Relaxed structures: PtSn3P2

Biaxial strain was applied to PtSn3P2 in the (001) plane. Positive strain is tensile. Indices refer to the conventional cell of the ordered crystal (P1). The atoms and the rest of the lattice relaxed, so that the only stress is the imposed one.

PtSn3P2 (P1), relaxed in PBEsol:
12
Lattice="-5.3948 0 0 2.0265 -5.6932 0 0.4801 0.4921 8.8206" pbc="T T T"
Pt 0.005 -0.106 0.012
Sn -2.38 -3.424 0.656
P -3.805 -1.397 1.302
Sn -1.792 0.037 2.024
P -1.265 -3.757 2.958
Sn 0.824 -2.352 3.518
P -0.489 -0.308 4.24
Pt -2.846 -3.91 4.828
Sn -1.879 -1.696 5.887
Sn -1.399 -5.208 6.634
Sn 1.037 -3.855 7.114
P -0.235 -1.717 7.908

PtSn3P2 (P1), -0.8% biaxial strain in the (001) plane, relaxed in PBEsol:
12
Lattice="-5.3516 0 -0.0076 2.0103 -5.6477 -0.0111 0.4888 0.5099 8.8936" pbc="T T T"
Pt 0.007 -0.105 0.013
Sn -2.355 -3.394 0.656
P -3.778 -1.384 1.309
Sn -1.771 0.043 2.038
P -1.258 -3.717 2.969
Sn 0.826 -2.324 3.539
P -0.488 -0.293 4.264
Pt -2.817 -3.87 4.856
Sn -1.851 -1.673 5.928
Sn -1.381 -5.154 6.676
Sn 1.044 -3.804 7.165
P -0.222 -1.68 7.961

PtSn3P2 (P1), -1.6% biaxial strain in the (001) plane, relaxed in PBEsol:
12
Lattice="-5.3085 0 -0.0148 1.9941 -5.6021 -0.0217 0.497 0.5271 8.9681" pbc="T T T"
Pt 0.009 -0.105 0.013
Sn -2.329 -3.365 0.657
P -3.75 -1.371 1.317
Sn -1.75 0.05 2.051
P -1.251 -3.678 2.982
Sn 0.828 -2.295 3.562
P -0.488 -0.278 4.289
Pt -2.789 -3.831 4.885
Sn -1.822 -1.651 5.97
Sn -1.364 -5.102 6.719
Sn 1.05 -3.754 7.217
P -0.21 -1.643 8.016

PtSn3P2 (P1), -2.4% biaxial strain in the (001) plane, relaxed in PBEsol:
12
Lattice="-5.2653 0 -0.0223 1.9778 -5.5566 -0.0319 0.5074 0.5458 9.0461" pbc="T T T"
Pt 0.012 -0.104 0.013
Sn -2.303 -3.335 0.66
P -3.723 -1.357 1.325
Sn -1.729 0.057 2.065
P -1.244 -3.637 2.997
Sn 0.831 -2.265 3.586
P -0.488 -0.262 4.315
Pt -2.76 -3.791 4.917
Sn -1.789 -1.628 6.014
Sn -1.346 -5.05 6.764
Sn 1.058 -3.703 7.272
P -0.196 -1.604 8.074

PtSn3P2 (P1), -2.4% biaxial strain in the (001) plane, other dimensions held, relaxed in PBEsol:
12
Lattice="-5.2653 0 0 1.9779 -5.5566 -0.0001 0.4685 0.4803 8.8206" pbc="T T T"
Pt 0.002 -0.099 0.019
Sn -2.306 -3.335 0.659
P -3.727 -1.369 1.309
Sn -1.748 0.039 2.022
P -1.245 -3.659 2.956
Sn 0.817 -2.289 3.517
P -0.505 -0.302 4.229
Pt -2.777 -3.827 4.826
Sn -1.824 -1.667 5.894
Sn -1.365 -5.096 6.643
Sn 1.021 -3.753 7.109
P -0.224 -1.671 7.899
